Crystal record: Tm12La3Co2Cu (P-62m)

The starting structure is that of Mg4LaCu (P-62m), with Mg replaced by Tm, and the Cu on one of its sites replaced by Co.

Method
VASP relaxed the atoms and the lattice in PBE, with PBE PAW potentials (Co, Cu, La, Tm_3), a 520 eV cutoff, Gaussian smearing of 0.1 eV and 3×3×7 k-points along the computed cell's own vectors. The spins are collinear and spin–orbit coupling is left out, so no moment has an orbital part. An atom's moment is the part within a sphere round it, so the atoms' moments needn't add up to the cell's.

Computing times, on virtual CPUs of a shared Intel Xeon server
Method | k-points | Work | Runs | Total CPU time
PBE (VASP) | 3×3×7 | 1 cell of 18 atoms, relaxed | 5 | 4.5 h
A total includes any relaxation, mostly from another method's geometry, and further runs for band edges, spin states, other properties or references, whose cells and meshes can differ.

The atoms moved far, or the cell changed much in shape, as it relaxed. So its bonds may not be those of the starting structure. The 4f electrons of Tm are frozen in the core, as in Tm³⁺, so no computed moment includes theirs. By Hund's rules the free ion has 7 μB, from spin and orbit together, and a crystal's field can lower that. The PBE formation energy is against the pure elements, each relaxed by the same method, and has no fitted corrections. In a test on known compounds, such values lay typically 0.05 eV per atom from measured enthalpies, and over 0.18 in one case of ten. It doesn't show whether the crystal is stable against other compounds.

Structure
The crystal is hexagonal (P-62m). Its 18-atom cell in POSCAR format:
Tm12La3Co2Cu
1.0
12.6815 0 0
-6.3408 10.9825 0
0 0 3.6337
Co Cu La Tm
2 1 3 12
Direct
0.6667 0.3333 0
0.3333 0.6667 0
0 0 0
0 0.4476 0
0.4476 0 0
0.5524 0.5524 0
0.5116 0.7788 0.5
0.2673 0.4884 0.5
0.4884 0.2673 0.5
0.7327 0.2212 0.5
0.8088 0.8088 0.5
0 0.1912 0.5
0.1912 0 0.5
0.2212 0.7327 0.5
0 0.7575 0
0.7788 0.5116 0.5
0.2425 0.2425 0
0.7575 0 0

Spin moments in μB, without the 4f electrons of Tm, in the same order of atoms:
PBE: 0.00 0.00 0.00 0.00 0.00 0.00 0.00 0.00 0.00 0.00 0.00 0.00 0.00 0.00 0.00 0.00 0.00 0.00

Results
Property | Method and value
Net spin moment of the 18-atom cell, without the 4f electrons of Tm | PBE gives 0.00 μB
Formation energy | PBE gives −0.047 eV/atom
Volume | PBE gives 28.12 Å³ per atom

In PBE the state given has no atom with a moment of 0.1 μB or more, and no gap or one of under 0.1 eV. Its spins started with sizes of 2.5 μB on Co. The crystal was first relaxed from a start with parallel spins, and one other pattern of signs was then tried at that geometry. That ended with much the same moments as the first. An order that wasn't tried may lie lower. The relaxation kept the symmetry of the atoms and their starting spins. Any distortions of under 0.02 Å were then averaged out.